Relaxed structures: HfO2

One point defect at a time was put into HfO2: O vacancy (4-fold site); O vacancy (3-fold site); Hf vacancy. The perfect cell has 24 atoms. Its lattice was held, and the atoms relaxed.

A neutral O vacancy (4-fold site) in HfO2 (P21/c), 24-atom cell, relaxed in PBEsol:
23
Lattice="4.2173 0 5.1951 -5.0957 5.177 0.002 -5.0957 -5.177 0.002" pbc="T T T"
O -7.395 1.32 0.107
O -2.311 1.382 0.102
O -5.619 -0.84 0.831
O -0.498 -0.845 0.825
Hf -8.963 0.225 1.091
Hf -3.886 0.23 1.079
Hf -1.677 -2.368 1.524
Hf -1.658 2.805 1.506
O -5.003 -3.412 1.766
O -5.05 1.739 1.779
O -3.229 3.914 2.45
O -3.251 -1.251 2.527
O -2.727 -3.931 2.712
O -2.745 1.248 2.696
O -0.933 -1.743 3.419
O -0.929 3.437 3.442
Hf -4.294 -2.812 3.693
Hf -4.302 2.356 3.677
Hf -2.118 -0.238 4.112
Hf 3 -0.232 4.107
O -5.469 0.84 4.375
O -0.375 0.846 4.383
O 1.421 -1.335 5.089

A neutral O vacancy (3-fold site) in HfO2 (P21/c), 24-atom cell, relaxed in PBEsol:
23
Lattice="4.2173 0 5.1951 -5.0957 5.177 0.002 -5.0957 -5.177 0.002" pbc="T T T"
O -7.399 1.334 0.116
O -2.264 1.322 0.122
O -5.557 -0.893 0.806
O -0.498 -0.841 0.832
Hf -8.986 0.245 1.101
Hf -3.858 0.229 1.085
Hf -1.68 -2.364 1.515
Hf -1.656 2.803 1.514
O -5.062 1.712 1.795
O -3.226 -1.238 2.489
O -3.225 3.92 2.486
O -2.797 -3.931 2.694
O -2.742 1.263 2.71
O -0.938 -1.742 3.41
O -0.92 3.432 3.394
Hf -4.311 -2.805 3.685
Hf -4.313 2.367 3.689
Hf -2.104 -0.226 4.113
Hf 2.98 -0.23 4.107
O -5.5 0.868 4.416
O -0.37 0.858 4.373
O -3.665 -1.324 5.084
O 1.432 -1.33 5.08

A neutral Hf vacancy in HfO2 (P21/c), 24-atom cell, spin-polarized, relaxed in PBEsol:
23
Lattice="4.2173 0 5.1951 -5.0957 5.177 0.002 -5.0957 -5.177 0.002" pbc="T T T"
O -7.832 -1.249 0.063
O -7.367 1.363 0.067
O -2.237 1.27 0.23
O -5.568 -0.822 0.892
O -0.498 -0.817 0.931
Hf -8.894 0.174 1.125
Hf -3.844 0.263 1.1
O -4.947 -3.296 1.291
Hf -1.684 2.801 1.48
Hf -1.757 -2.369 1.564
O -5.035 1.788 1.77
O -3.153 -1.118 2.457
O -2.627 -4.011 2.584
O -3.28 3.886 2.589
O -2.733 1.315 2.737
O -1.208 3.425 3.439
O -0.961 -1.777 3.525
Hf -4.29 2.377 3.738
Hf -2.22 -0.247 4.098
Hf 2.864 -0.083 4.152
O -0.283 0.52 4.209
O -5.452 0.757 4.338
O 1.404 -1.339 5.132
